Relaxed structures from a DFT study of C on N's site in Si3N4 (P63/m)

They can include metastable forms and reference structures, such as a clean host or a free molecule. Learned potentials proposed many of the starting structures, and made any amorphous part.

A periodic cell (CN95Si72, atomic moments summing to 0.5 μB), relaxed in r2SCAN:
168
Lattice="0 13.1731 0 11.4083 6.5866 0 -3.8028 6.5866 -11.6244" pbc="T T T"
N -2.416 8.492 -10.896
N 1.034 10.983 -10.897
N 3.803 10.979 -10.898
Si -2.147 11.702 -10.897
Si 5.392 11.653 -10.897
Si 2.424 12.018 -10.898
N -2.342 13.423 -10.896
N 5.191 13.374 -10.897
N 1.369 15.137 -10.897
Si 7.403 15.77 -10.896
Si -0.211 15.852 -10.896
N -2.788 17.594 -10.897
N 0 17.566 -10.895
N 4.758 17.609 -10.896
C 7.605 17.566 -10.897
Si 1.589 18.24 -10.896
Si -1.379 18.604 -10.896
Si 6.151 18.638 -10.897
N 1.419 19.965 -10.897
N 5.182 21.753 -10.897
Si 3.592 22.439 -10.897
N -1.394 6.369 -9.434
Si -1.579 8.09 -9.441
N 0.007 8.778 -9.443
N 2.79 8.76 -9.443
Si 0.229 10.492 -9.441
N -1.332 11.231 -9.437
N 6.23 11.211 -9.443
N 2.387 12.965 -9.443
Si -2.413 14.349 -9.441
Si 5.167 14.317 -9.44
Si 2.203 14.689 -9.443
N 6.588 15.3 -9.437
N -1.015 15.37 -9.434
N 3.794 15.366 -9.443
Si 3.991 17.084 -9.441
N 2.409 17.784 -9.434
N 6.151 19.579 -9.437
Si 1.389 20.912 -9.443
Si 6.01 21.301 -9.44
N 7.606 21.965 -9.443
Si 7.815 23.681 -9.443
N 7.605 17.565 -8.053
Si -1.381 5.428 -7.982
N -2.421 8.556 -7.993
Si 3.592 9.265 -7.988
N 1.031 10.988 -7.985
N 3.802 10.979 -7.991
Si -2.202 11.664 -8.004
Si 5.392 11.654 -7.988
Si 2.423 12.019 -7.988
N -2.396 13.387 -7.993
N 5.196 13.374 -7.984
N 1.373 15.14 -7.987
Si 7.398 15.837 -8.004
Si -0.207 15.852 -7.982
N 0 17.565 -7.969
N 4.816 17.58 -7.993
Si 1.587 18.243 -7.982
Si 6.212 18.609 -8.005
N 1.414 19.967 -7.987
N 5.18 21.748 -7.985
N 8.621 24.175 -7.987
N -1.409 6.379 -6.53
Si 1.383 7.744 -6.536
Si -1.59 8.104 -6.538
N 0 8.782 -6.536
N 2.786 8.762 -6.536
Si 0.21 10.498 -6.539
Si 7.814 10.5 -6.536
N -1.378 11.205 -6.546
N 6.231 11.207 -6.537
N 2.391 12.968 -6.537
Si 5.183 14.331 -6.539
Si 2.211 14.692 -6.535
N -1.017 15.352 -6.53
N 3.802 15.37 -6.537
N 6.589 15.352 -6.545
Si 4.009 17.086 -6.538
N 2.425 17.791 -6.53
N 6.196 19.552 -6.546
Si 8.988 20.92 -6.537
Si 6.015 21.281 -6.539
N 7.606 21.957 -6.537
N 0 4.393 -5.061
Si 1.592 5.071 -5.076
Si -1.384 5.432 -5.076
N 1.409 6.794 -5.082
N 5.178 8.554 -5.086
Si 3.594 9.262 -5.086
N 1.015 11 -5.085
N 3.802 10.979 -5.087
N 8.623 10.999 -5.083
Si 5.394 11.657 -5.086
Si 2.419 12.018 -5.086
N 5.215 13.382 -5.085
N 1.375 15.144 -5.082
N 8.98 15.141 -5.087
Si -0.209 15.848 -5.076
Si 7.397 15.847 -5.091
N 4.818 17.587 -5.087
N 7.605 17.566 -5.104
Si 9.197 18.244 -5.091
Si 6.221 18.605 -5.091
N 9.018 19.969 -5.086
N -1.016 2.178 -3.622
N 2.426 4.619 -3.623
N 6.196 6.379 -3.638
Si 1.381 7.745 -3.63
Si 6.014 8.104 -3.634
N -0.001 8.784 -3.633
N 2.784 8.764 -3.634
N 7.605 8.783 -3.633
Si 0.207 10.501 -3.634
Si 7.814 10.499 -3.631
N 6.23 11.205 -3.634
N 2.392 12.968 -3.634
N 9.998 12.966 -3.623
Si 5.187 14.332 -3.633
Si 2.213 14.693 -3.63
Si 9.817 14.694 -3.632
N 3.803 15.369 -3.633
N 6.589 15.352 -3.638
Si 4.013 17.085 -3.632
N 10.03 17.792 -3.638
Si 8.986 20.917 -3.632
Si -0.208 2.663 -2.164
Si 1.601 5.077 -2.164
Si 6.226 5.432 -2.184
N 1.406 6.8 -2.174
N 5.176 8.553 -2.182
Si 3.596 9.266 -2.184
N 1.014 11.003 -2.182
N 3.803 10.979 -2.193
N 8.62 10.993 -2.175
Si 5.39 11.657 -2.184
Si 2.422 12.014 -2.184
Si 10.014 12.023 -2.164
N 5.218 13.382 -2.182
N 1.382 15.144 -2.174
N 8.983 15.161 -2.186
Si 7.394 15.851 -2.184
N 4.834 17.574 -2.186
N 7.605 17.565 -2.184
Si 9.195 18.24 -2.184
N 8.999 19.961 -2.186
N 0 4.392 -2.116
Si 4.033 3.906 -0.73
N 2.471 4.645 -0.732
N 6.191 6.378 -0.728
Si 8.971 7.729 -0.729
Si 1.389 7.763 -0.726
Si 6.007 8.102 -0.727
N 10.392 8.712 -0.731
N 0 8.792 -0.727
N 2.787 8.783 -0.732
N 7.598 8.779 -0.727
Si 0.209 10.508 -0.727
Si 7.795 10.497 -0.727
N 6.212 11.197 -0.732
N 2.408 12.956 -0.732
N 9.953 12.993 -0.732
Si 5.192 14.327 -0.727
Si 2.223 14.677 -0.726
Si 9.812 14.715 -0.729
N 6.593 15.348 -0.728
N 3.81 15.365 -0.727
N 10.032 17.797 -0.728

A periodic cell (CN47Si36, charge +1), relaxed in HSE06:
84
Lattice="3.8028 -6.5866 5.8122 -7.6055 0 5.8122 -3.8028 -6.5866 -5.8122" pbc="T T T"
N -2.79 -8.778 -2.164
N -6.169 -6.373 -2.191
N -2.42 -4.574 -2.203
Si -1.46 -7.695 -2.108
N -1.388 -1.962 -0.75
N -1.023 -11.155 -0.735
Si -3.629 -9.285 -0.718
N -5.205 -8.571 -0.72
N -8.982 -6.809 -0.719
N -1.539 -6.701 -0.734
Si -6.193 -5.435 -0.735
Si -1.612 -4.989 -0.73
N -4.805 -4.397 -0.75
C 0.003 -8.78 0.1
Si -0.193 -10.595 0.66
N -2.85 -8.741 0.732
Si -6.014 -8.097 0.743
Si -8.987 -7.745 0.745
Si -1.47 -7.7 0.661
N -6.17 -6.377 0.728
N -2.423 -4.567 0.735
Si -4.017 -3.899 0.719
N -3.799 -2.192 0.698
Si -2.211 -1.528 0.719
N -7.602 -8.779 0.828
N -1.012 -10.982 2.135
N -1.396 -6.798 2.136
Si -2.422 -12.016 2.164
Si -5.388 -11.661 2.178
N -3.805 -10.978 2.179
Si -3.61 -9.268 2.191
N -5.225 -8.574 2.223
N -8.969 -6.822 2.225
Si -6.212 -5.42 2.176
Si 1.387 -5.406 2.193
Si -9.175 -5.076 2.193
Si -1.586 -5.059 2.166
N -7.596 -4.392 2.18
N -4.815 -4.405 2.177
N 0.004 -4.381 2.18
Si -7.388 -2.675 2.165
Si 0.204 -2.669 2.177
N -1.374 -1.967 2.178
N 0.003 -8.779 3.507
N -6.205 -11.196 3.648
Si -0.209 -10.493 3.594
N -2.749 -8.782 3.607
Si 1.594 -8.108 3.593
Si -1.374 -7.738 3.595
N -6.206 -6.361 3.646
N 1.377 -6.396 3.607
N -2.432 -4.636 3.623
Si -4.004 -3.907 3.628
N -6.6 -2.155 3.624
N -3.8 -2.193 3.633
Si -2.213 -1.513 3.628
Si -5.182 -1.159 3.629
Si -7.808 -10.588 3.704
Si -5.933 -8.054 3.703
N -7.603 -8.779 4.242
Si -5.348 -11.673 5.094
N -3.771 -10.981 5.085
Si -3.513 -9.275 5.08
N -5.032 -8.482 5.076
N -1.403 -6.806 5.064
Si 1.333 -5.487 5.079
Si -6.222 -5.381 5.093
Si -1.607 -5.085 5.078
N -7.609 -4.362 5.086
N -4.815 -4.374 5.093
N -0.016 -4.409 5.085
Si -7.4 -2.646 5.079
N -6.207 -11.27 6.544
N -2.743 -8.782 6.545
Si -5.932 -8.042 6.471
Si -1.366 -7.738 6.533
N 1.374 -6.4 6.544
N -6.142 -6.326 6.544
N -2.434 -4.634 6.541
N -6.595 -2.154 6.541
Si -4.001 -3.909 6.556
N -5.187 -8.559 7.946
N -1.405 -6.792 7.991
N -4.809 -4.355 8.036

A periodic cell (CN47Si36, net moment 1 μB), relaxed in HSE06:
84
Lattice="3.8028 -6.5866 5.8122 -7.6055 0 5.8122 -3.8028 -6.5866 -5.8122" pbc="T T T"
N -2.79 -8.762 -2.172
N -6.208 -6.388 -2.176
N -2.418 -4.596 -2.189
N -1.017 -11.049 -0.734
Si -3.613 -9.264 -0.726
N -5.196 -8.564 -0.73
N -8.998 -6.804 -0.729
N -1.455 -6.766 -0.733
Si -6.219 -5.437 -0.727
Si -1.594 -5.043 -0.729
N -4.815 -4.414 -0.735
N -1.373 -1.962 -0.734
Si -0.204 -10.584 0.727
N -7.605 -8.781 0.743
C 0.001 -8.781 0.727
N -2.848 -8.737 0.728
Si -6.016 -8.107 0.731
Si -8.983 -7.742 0.732
Si -1.458 -7.702 0.728
N -6.184 -6.382 0.728
N -2.423 -4.59 0.726
Si -4.015 -3.908 0.72
N -3.802 -2.195 0.704
Si -2.212 -1.522 0.72
Si -2.437 -12.032 2.182
Si -5.399 -11.656 2.181
N -1.016 -11.05 2.187
N -3.809 -10.982 2.181
Si -3.61 -9.266 2.183
N -5.196 -8.563 2.193
N -8.998 -6.804 2.193
N -1.456 -6.766 2.188
Si -6.217 -5.433 2.181
Si 1.386 -5.412 2.183
Si -9.182 -5.079 2.183
Si -1.596 -5.044 2.182
N -7.597 -4.394 2.181
N -4.816 -4.412 2.176
N 0 -4.381 2.181
Si -7.373 -2.681 2.182
Si 0.211 -2.667 2.181
N -1.375 -1.964 2.176
N -6.226 -11.207 3.64
Si -7.812 -10.505 3.65
Si -0.211 -10.506 3.618
N -2.771 -8.778 3.623
N 0.001 -8.781 3.564
Si -6.008 -8.098 3.65
Si 1.601 -8.102 3.618
Si -1.387 -7.735 3.619
N -6.192 -6.374 3.639
N 1.39 -6.382 3.622
N -2.428 -4.6 3.637
Si -4.013 -3.904 3.629
N -6.572 -2.182 3.637
N -3.802 -2.195 3.615
Si -2.216 -1.522 3.629
Si -5.177 -1.157 3.629
N -7.605 -8.781 3.717
Si -8.995 -7.74 3.65
Si -5.379 -11.67 5.086
N -3.794 -10.981 5.087
Si -3.57 -9.269 5.083
N -5.131 -8.529 5.079
N -1.416 -6.794 5.078
Si -6.216 -5.41 5.085
Si 1.364 -5.445 5.082
Si -1.598 -5.067 5.085
N -7.605 -4.381 5.087
N -4.818 -4.389 5.082
N -0.007 -4.394 5.087
Si -7.391 -2.667 5.085
N -6.219 -11.271 6.539
N -2.763 -8.778 6.538
Si -5.941 -8.057 6.539
Si -1.376 -7.74 6.533
N 1.386 -6.389 6.537
N -6.141 -6.336 6.539
N -2.434 -4.624 6.541
Si -4.012 -3.908 6.543
N -6.59 -2.164 6.541
N -5.131 -8.528 7.999
N -1.413 -6.794 7.988
N -4.818 -4.39 8.005

A periodic cell (CN47Si36, charge -1), relaxed in HSE06:
84
Lattice="3.8028 -6.5866 5.8122 -7.6055 0 5.8122 -3.8028 -6.5866 -5.8122" pbc="T T T"
N -2.784 -8.764 -2.173
N -6.217 -6.392 -2.174
N -2.417 -4.585 -2.192
N -1.016 -11.057 -0.731
Si -3.601 -9.26 -0.722
N -5.191 -8.563 -0.73
N -8.999 -6.801 -0.731
N -1.465 -6.763 -0.732
Si -6.22 -5.436 -0.727
Si -1.597 -5.051 -0.734
N -4.812 -4.424 -0.731
N -1.365 -1.953 -0.732
Si -0.201 -10.506 0.728
N -7.605 -8.781 0.717
C 0.001 -8.78 0.73
N -2.844 -8.732 0.727
Si -6.012 -8.11 0.733
Si -8.982 -7.738 0.732
Si -1.393 -7.744 0.727
N -6.19 -6.384 0.729
N -2.42 -4.583 0.725
Si -4.014 -3.909 0.721
N -3.802 -2.194 0.733
Si -2.21 -1.521 0.72
Si -2.429 -12.028 2.182
Si -5.4 -11.652 2.184
N -1.012 -11.06 2.187
N -3.809 -10.982 2.181
Si -3.6 -9.261 2.178
N -5.189 -8.561 2.192
N -9.004 -6.799 2.192
N -1.469 -6.766 2.186
Si -6.222 -5.436 2.184
Si 1.386 -5.423 2.176
Si -9.192 -5.074 2.176
Si -1.597 -5.054 2.181
N -7.598 -4.392 2.179
N -4.816 -4.418 2.176
N -0.001 -4.383 2.18
Si -7.38 -2.675 2.18
Si 0.215 -2.67 2.184
N -1.369 -1.96 2.177
N -6.228 -11.203 3.64
Si -0.214 -10.496 3.615
N -7.605 -8.781 3.606
N -2.762 -8.786 3.621
Si 1.593 -8.109 3.614
Si -1.377 -7.738 3.615
N -6.195 -6.377 3.639
N 1.379 -6.386 3.621
N -2.426 -4.592 3.638
Si -4.014 -3.906 3.629
N -6.565 -2.188 3.637
N -3.801 -2.195 3.614
Si -2.213 -1.524 3.63
Si -5.178 -1.156 3.63
Si -7.818 -10.495 3.655
N 0.001 -8.781 3.677
Si -6.014 -8.108 3.655
Si -8.983 -7.74 3.654
Si -5.388 -11.662 5.091
N -3.795 -10.982 5.086
Si -3.575 -9.264 5.079
N -5.124 -8.521 5.081
N -1.427 -6.791 5.081
Si -6.218 -5.42 5.09
Si 1.371 -5.444 5.08
Si -1.598 -5.066 5.086
N -7.605 -4.381 5.085
N -4.82 -4.392 5.08
N -0.007 -4.394 5.086
Si -7.391 -2.668 5.085
N -6.227 -11.27 6.538
N -2.758 -8.784 6.536
Si -6.01 -8.093 6.539
Si -1.378 -7.74 6.533
N 1.379 -6.39 6.538
N -6.138 -6.342 6.538
N -2.434 -4.618 6.542
Si -4.018 -3.909 6.545
N -6.585 -2.168 6.542
N -5.124 -8.517 7.999
N -1.419 -6.792 7.989
N -4.82 -4.396 8.004

A periodic cell (CN47Si36, charge +1), relaxed in DD-RSH-CAM:
84
Lattice="3.8028 -6.5866 5.8122 -7.6055 0 5.8122 -3.8028 -6.5866 -5.8122" pbc="T T T"
N -2.797 -8.777 -2.165
N -6.172 -6.37 -2.188
N -2.418 -4.576 -2.206
Si -1.462 -7.702 -2.106
N -1.021 -11.153 -0.736
Si -3.638 -9.281 -0.72
N -5.211 -8.564 -0.717
N -8.984 -6.815 -0.717
N -1.54 -6.706 -0.735
Si -6.192 -5.429 -0.735
Si -1.609 -4.993 -0.734
N -4.8 -4.395 -0.749
N -1.391 -1.96 -0.749
C 0.004 -8.779 0.095
Si -0.188 -10.6 0.658
N -2.859 -8.745 0.731
Si -6.019 -8.091 0.747
Si -8.992 -7.752 0.745
Si -1.479 -7.704 0.658
N -6.172 -6.371 0.728
N -2.419 -4.572 0.731
Si -4.011 -3.9 0.72
N -3.801 -2.193 0.7
Si -2.216 -1.524 0.719
N -7.603 -8.779 0.825
N -1.007 -10.984 2.134
N -1.4 -6.801 2.133
Si -2.421 -12.014 2.167
Si -5.386 -11.666 2.177
N -3.806 -10.978 2.18
Si -3.615 -9.268 2.194
N -5.228 -8.568 2.226
N -8.973 -6.83 2.227
Si -6.209 -5.417 2.178
Si 1.39 -5.401 2.191
Si -9.171 -5.083 2.192
Si -1.585 -5.062 2.166
N -7.595 -4.393 2.179
N -4.811 -4.403 2.178
N 0.004 -4.381 2.179
Si -7.392 -2.676 2.166
Si 0.197 -2.668 2.177
N -1.38 -1.964 2.177
N 0.004 -8.779 3.51
N -6.204 -11.205 3.648
Si -0.206 -10.492 3.593
N -2.751 -8.783 3.608
Si 1.592 -8.103 3.594
Si -1.375 -7.741 3.593
N -6.198 -6.356 3.648
N 1.379 -6.39 3.607
N -2.426 -4.635 3.624
Si -3.997 -3.906 3.629
N -6.601 -2.159 3.622
N -3.799 -2.192 3.633
Si -2.215 -1.51 3.629
Si -5.183 -1.163 3.629
Si -7.802 -10.586 3.706
Si -5.935 -8.049 3.706
N -7.601 -8.778 4.235
Si -5.347 -11.68 5.094
N -3.774 -10.982 5.086
Si -3.516 -9.276 5.08
N -5.034 -8.48 5.077
N -1.403 -6.81 5.062
Si 1.334 -5.484 5.08
Si -6.216 -5.375 5.093
Si -1.603 -5.088 5.078
N -7.608 -4.362 5.085
N -4.808 -4.371 5.094
N -0.015 -4.406 5.085
Si -7.405 -2.646 5.076
N -6.202 -11.275 6.544
N -2.746 -8.784 6.545
Si -5.929 -8.035 6.471
Si -1.369 -7.74 6.531
N 1.375 -6.395 6.545
N -6.14 -6.32 6.542
N -2.429 -4.634 6.541
N -6.601 -2.159 6.541
Si -3.995 -3.908 6.558
N -5.188 -8.553 7.947
N -1.405 -6.798 7.99
N -4.803 -4.354 8.039

A periodic cell (CN47Si36, net moment 1 μB), relaxed in DD-RSH-CAM:
84
Lattice="3.8028 -6.5866 5.8122 -7.6055 0 5.8122 -3.8028 -6.5866 -5.8122" pbc="T T T"
N -2.795 -8.764 -2.172
N -6.207 -6.383 -2.175
N -2.414 -4.601 -2.19
N -1.012 -11.047 -0.736
Si -3.62 -9.264 -0.727
N -5.2 -8.56 -0.73
N -8.999 -6.809 -0.73
N -1.456 -6.771 -0.735
Si -6.216 -5.432 -0.727
Si -1.592 -5.049 -0.729
N -4.81 -4.412 -0.733
N -1.377 -1.959 -0.733
Si -0.2 -10.593 0.728
N -7.605 -8.781 0.741
C 0.001 -8.781 0.727
N -2.853 -8.74 0.727
Si -6.019 -8.101 0.731
Si -8.987 -7.748 0.731
Si -1.468 -7.701 0.728
N -6.184 -6.376 0.729
N -2.419 -4.594 0.726
Si -4.008 -3.908 0.721
N -3.802 -2.194 0.706
Si -2.215 -1.517 0.721
Si -2.434 -12.028 2.182
Si -5.396 -11.662 2.181
N -3.809 -10.982 2.181
N -1.011 -11.048 2.189
Si -3.616 -9.266 2.183
N -5.199 -8.559 2.191
N -9 -6.809 2.192
N -1.457 -6.771 2.19
Si -6.214 -5.428 2.181
Si 1.39 -5.407 2.183
Si -9.18 -5.084 2.183
Si -1.593 -5.049 2.182
N -7.596 -4.394 2.181
N -4.811 -4.409 2.176
N 0 -4.381 2.181
Si -7.379 -2.68 2.182
Si 0.205 -2.667 2.181
N -1.379 -1.962 2.176
N -6.222 -11.211 3.64
Si -7.806 -10.506 3.648
Si -0.205 -10.506 3.621
N -2.777 -8.779 3.623
N 0.001 -8.781 3.567
Si -6.011 -8.093 3.648
Si 1.598 -8.097 3.62
Si -8.998 -7.745 3.648
Si -1.391 -7.74 3.621
N -6.191 -6.369 3.639
N 1.392 -6.376 3.622
N -2.424 -4.603 3.637
Si -4.006 -3.904 3.63
N -6.577 -2.184 3.637
N -3.802 -2.194 3.616
Si -2.219 -1.517 3.629
Si -5.18 -1.163 3.63
N -7.605 -8.781 3.713
Si -5.376 -11.675 5.085
N -3.794 -10.981 5.087
Si -3.576 -9.268 5.083
N -5.136 -8.525 5.077
N -1.416 -6.799 5.08
Si -6.213 -5.404 5.085
Si 1.368 -5.44 5.082
Si -1.596 -5.072 5.085
N -7.605 -4.382 5.087
N -4.813 -4.388 5.082
N -0.007 -4.395 5.087
Si -7.397 -2.667 5.085
N -6.214 -11.274 6.539
N -2.769 -8.779 6.538
Si -5.936 -8.049 6.54
Si -1.38 -7.746 6.534
N 1.388 -6.384 6.538
N -6.141 -6.33 6.539
N -2.429 -4.627 6.541
Si -4.006 -3.908 6.543
N -6.595 -2.167 6.541
N -5.135 -8.524 8.001
N -1.413 -6.799 7.989
N -4.812 -4.389 8.003

A periodic cell (CN47Si36, charge -1), relaxed in DD-RSH-CAM:
84
Lattice="3.8028 -6.5866 5.8122 -7.6055 0 5.8122 -3.8028 -6.5866 -5.8122" pbc="T T T"
N -2.79 -8.766 -2.174
N -6.216 -6.384 -2.173
N -2.416 -4.591 -2.19
N -1.012 -11.053 -0.739
Si -3.607 -9.26 -0.722
N -5.195 -8.558 -0.732
N -9.003 -6.805 -0.73
N -1.462 -6.768 -0.737
Si -6.22 -5.43 -0.725
Si -1.596 -5.056 -0.733
N -4.81 -4.421 -0.729
N -1.369 -1.954 -0.728
Si -0.2 -10.512 0.726
N -7.605 -8.781 0.717
C 0.001 -8.781 0.729
N -2.845 -8.737 0.724
Si -6.015 -8.105 0.73
Si -8.986 -7.744 0.731
Si -1.398 -7.743 0.728
N -6.191 -6.379 0.73
N -2.418 -4.588 0.726
Si -4.01 -3.909 0.722
N -3.802 -2.195 0.732
Si -2.214 -1.517 0.723
Si -2.426 -12.025 2.181
Si -5.394 -11.657 2.184
N -1.011 -11.056 2.19
N -3.807 -10.98 2.181
Si -3.603 -9.259 2.176
N -5.19 -8.557 2.187
N -9.007 -6.802 2.188
N -1.465 -6.767 2.191
Si -6.219 -5.429 2.183
Si 1.389 -5.421 2.177
Si -9.192 -5.077 2.177
Si -1.594 -5.057 2.182
N -7.599 -4.393 2.182
N -4.81 -4.414 2.179
N 0 -4.384 2.181
Si -7.385 -2.676 2.183
Si 0.209 -2.671 2.184
N -1.374 -1.959 2.179
N -6.223 -11.206 3.637
Si -7.812 -10.495 3.648
Si -0.21 -10.496 3.618
N -7.604 -8.78 3.608
N -2.768 -8.785 3.622
Si -6.014 -8.104 3.648
Si 1.592 -8.107 3.618
Si -8.987 -7.743 3.649
Si -1.38 -7.741 3.618
N -6.196 -6.372 3.637
N 1.384 -6.383 3.621
N -2.422 -4.595 3.639
Si -4.008 -3.905 3.632
N -6.571 -2.19 3.641
N -3.802 -2.194 3.617
Si -2.218 -1.516 3.63
Si -5.181 -1.161 3.632
N 0.001 -8.78 3.67
Si -5.387 -11.666 5.09
N -3.798 -10.98 5.087
Si -3.58 -9.261 5.079
N -5.13 -8.522 5.074
N -1.424 -6.795 5.083
Si -6.215 -5.418 5.09
Si 1.376 -5.439 5.078
Si -1.593 -5.07 5.086
N -7.604 -4.385 5.087
N -4.814 -4.393 5.082
N -0.005 -4.393 5.086
Si -7.397 -2.672 5.087
N -6.22 -11.268 6.537
N -2.765 -8.784 6.539
Si -6.005 -8.089 6.539
Si -1.381 -7.745 6.534
N 1.382 -6.385 6.536
N -6.143 -6.338 6.537
N -2.427 -4.62 6.542
Si -4.009 -3.908 6.544
N -6.59 -2.173 6.542
N -5.128 -8.519 8.003
N -1.418 -6.798 7.991
N -4.815 -4.397 7.999
